SiF2O3S2 (P3121)

SiF2O3S2 was derived from CF2O3S2 (P3121) by replacing C by Si.

How was it computed?
VASP relaxed the cell in r2SCAN+D3(BJ), with PBE PAW potentials (O, F, Si, S), a 520 eV cutoff, Gaussian smearing of 0.1 eV. That geometry also served for the hybrid HSE06+D3(BJ) (VASP). A copy was also relaxed with rev-vdW-DF2 (VASP).

Computing times, on virtual CPUs of a shared Intel Xeon server
Method | k-points | One run
r2SCAN+D3(BJ) (VASP) | 6×6×3 | not given
r2SCAN+D3(BJ) (GPAW) | 6×6×3 | 30 min on 8 CPUs
rev-vdW-DF2 (VASP) | 6×6×3 | not given
HSE06+D3(BJ) (VASP) | 3×3×2 | not given
One run is the wall time to compute the 24-atom cell from scratch, at fixed geometry with those k-points, plus any analysis of its bands, orbitals and charges, which differs between methods. Semilocal runs correct the energies, forces and stresses of HSE06+D3(BJ) (VASP) for a coarse k-mesh, and a single run's time leaves them out.

A machine-learned potential finds that this structure, once disturbed, distorts and gains at least 106 meV per atom. The formation energy's elemental references include the S8 molecule. The HSE06+D3(BJ) k-mesh is coarse, which can put its gap about 0.05 eV off.

Where are the atoms?
The crystal is trigonal, P3121 (No. 152), with a = 5.819 Å, c = 12.338 Å. Its sites are Si 3a (0.3459, 0, 1/3); O 3a (0.2013, 0.2013, 0), 6c (0.3681, 0.3421, 0.1946); F 6c (0.3162, 0.2049, 0.4055); S 6c (0.2789, 0.4319, 0.0982).

What does the calculation predict?
Property | r2SCAN+D3(BJ) | HSE06+D3(BJ) | rev-vdW-DF2
Band gap (eV) | 2.56 | 3.59 | 2.08
Formation energy (eV/atom) | −1.477 | n/a | −1.457
Volume per atom (Å³) | 15.08 | n/a | 15.56
Harmonic-mean electron mass (m_e) | 1.931 | n/a | 1.655
Harmonic-mean hole mass (m_e) | n/a | n/a | 3.13

In r2SCAN+D3(BJ) the gap is indirect; the valence edge is mainly O p and S p; the conduction edge is mainly S p and O p.